Relaxed structures: Ca2AuAs

In Ca2AuAs, every Ca atom was replaced by Mg, Sr or Ba. Each began in the structure of Ca2AuAs, and the atoms and the lattice relaxed within its symmetry.

Ca2AuAs (Fm-3m), relaxed in optB88-vdW (VASP):
{"group": "Fm-3m", "cell": {"a": 7.216}, "sites": [["As", "4b", 0, 0, 0.5], ["Au", "4a", 0, 0, 0], ["Ca", "8c", 0.25, 0.25, 0.25]]}

Ca2AuAs (Fm-3m), relaxed in r2SCAN+D3(BJ) (GPAW):
{"group": "Fm-3m", "cell": {"a": 7.177}, "sites": [["As", "4b", 0, 0, 0.5], ["Au", "4a", 0, 0, 0], ["Ca", "8c", 0.25, 0.25, 0.25]]}

Ca2AuAs (Fm-3m), relaxed in vdW-DF (SIESTA):
{"group": "Fm-3m", "cell": {"a": 7.39}, "sites": [["As", "4b", 0, 0, 0.5], ["Au", "4a", 0, 0, 0], ["Ca", "8c", 0.25, 0.25, 0.25]]}

Mg2AuAs (Fm-3m), relaxed in PBEsol (Quantum ESPRESSO):
{"group": "Fm-3m", "cell": {"a": 6.642}, "sites": [["As", "4b", 0, 0, 0.5], ["Au", "4a", 0, 0, 0], ["Mg", "8c", 0.25, 0.25, 0.25]]}

Mg2AuAs (Fm-3m), relaxed in optB88-vdW (VASP):
{"group": "Fm-3m", "cell": {"a": 6.709}, "sites": [["As", "4b", 0, 0, 0.5], ["Au", "4a", 0, 0, 0], ["Mg", "8c", 0.25, 0.25, 0.25]]}

Mg2AuAs (Fm-3m), relaxed in r2SCAN+D3(BJ) (GPAW):
{"group": "Fm-3m", "cell": {"a": 6.626}, "sites": [["As", "4b", 0, 0, 0.5], ["Au", "4a", 0, 0, 0], ["Mg", "8c", 0.25, 0.25, 0.25]]}

Mg2AuAs (Fm-3m), relaxed in HSE06 (VASP):
{"group": "Fm-3m", "cell": {"a": 6.672}, "sites": [["As", "4b", 0, 0, 0.5], ["Au", "4a", 0, 0, 0], ["Mg", "8c", 0.25, 0.25, 0.25]]}

Mg2AuAs (Fm-3m), relaxed in vdW-DF (SIESTA):
{"group": "Fm-3m", "cell": {"a": 6.828}, "sites": [["As", "4b", 0, 0, 0.5], ["Au", "4a", 0, 0, 0], ["Mg", "8c", 0.25, 0.25, 0.25]]}

Sr2AuAs (Fm-3m), relaxed in optB88-vdW (VASP):
{"group": "Fm-3m", "cell": {"a": 7.608}, "sites": [["As", "4b", 0, 0, 0.5], ["Au", "4a", 0, 0, 0], ["Sr", "8c", 0.25, 0.25, 0.25]]}

Sr2AuAs (Fm-3m), relaxed in r2SCAN+D3(BJ) (GPAW):
{"group": "Fm-3m", "cell": {"a": 7.561}, "sites": [["As", "4b", 0, 0, 0.5], ["Au", "4a", 0, 0, 0], ["Sr", "8c", 0.25, 0.25, 0.25]]}

Sr2AuAs (Fm-3m), relaxed in vdW-DF (SIESTA):
{"group": "Fm-3m", "cell": {"a": 7.782}, "sites": [["As", "4b", 0, 0, 0.5], ["Au", "4a", 0, 0, 0], ["Sr", "8c", 0.25, 0.25, 0.25]]}

Ba2AuAs (Fm-3m), relaxed in optB88-vdW (VASP):
{"group": "Fm-3m", "cell": {"a": 7.961}, "sites": [["As", "4b", 0, 0, 0.5], ["Au", "4a", 0, 0, 0], ["Ba", "8c", 0.25, 0.25, 0.25]]}

Ba2AuAs (Fm-3m), relaxed in r2SCAN+D3(BJ) (GPAW):
{"group": "Fm-3m", "cell": {"a": 7.956}, "sites": [["As", "4b", 0, 0, 0.5], ["Au", "4a", 0, 0, 0], ["Ba", "8c", 0.25, 0.25, 0.25]]}

Ba2AuAs (Fm-3m), relaxed in vdW-DF (SIESTA):
{"group": "Fm-3m", "cell": {"a": 8.167}, "sites": [["As", "4b", 0, 0, 0.5], ["Au", "4a", 0, 0, 0], ["Ba", "8c", 0.25, 0.25, 0.25]]}

Sr2AuAs (Fm-3m), held on the lattice of Ca2AuAs, relaxed in r2SCAN (VASP):
{"group": "Fm-3m", "cell": {"a": 7.231}, "sites": [["As", "4b", 0, 0, 0.5], ["Au", "4a", 0, 0, 0], ["Sr", "8c", 0.25, 0.25, 0.25]]}

Sr2AuAs (Fm-3m), held on the lattice of Ca2AuAs, relaxed in PBEsol (Quantum ESPRESSO):
{"group": "Fm-3m", "cell": {"a": 7.142}, "sites": [["As", "4b", 0, 0, 0.5], ["Au", "4a", 0, 0, 0], ["Sr", "8c", 0.25, 0.25, 0.25]]}

Sr2AuAs (Fm-3m), held on the lattice of Ca2AuAs, relaxed in optB88-vdW (VASP):
{"group": "Fm-3m", "cell": {"a": 7.216}, "sites": [["As", "4b", 0, 0, 0.5], ["Au", "4a", 0, 0, 0], ["Sr", "8c", 0.25, 0.25, 0.25]]}

Sr2AuAs (Fm-3m), held on the lattice of Ca2AuAs, relaxed in r2SCAN+D3(BJ) (GPAW):
{"group": "Fm-3m", "cell": {"a": 7.177}, "sites": [["As", "4b", 0, 0, 0.5], ["Au", "4a", 0, 0, 0], ["Sr", "8c", 0.25, 0.25, 0.25]]}

Sr2AuAs (Fm-3m), held on the lattice of Ca2AuAs, relaxed in HSE06 (VASP):
{"group": "Fm-3m", "cell": {"a": 7.266}, "sites": [["As", "4b", 0, 0, 0.5], ["Au", "4a", 0, 0, 0], ["Sr", "8c", 0.25, 0.25, 0.25]]}

Sr2AuAs (Fm-3m), held on the lattice of Ca2AuAs, relaxed in vdW-DF (SIESTA):
{"group": "Fm-3m", "cell": {"a": 7.389}, "sites": [["As", "4b", 0, 0, 0.5], ["Au", "4a", 0, 0, 0], ["Sr", "8c", 0.25, 0.25, 0.25]]}
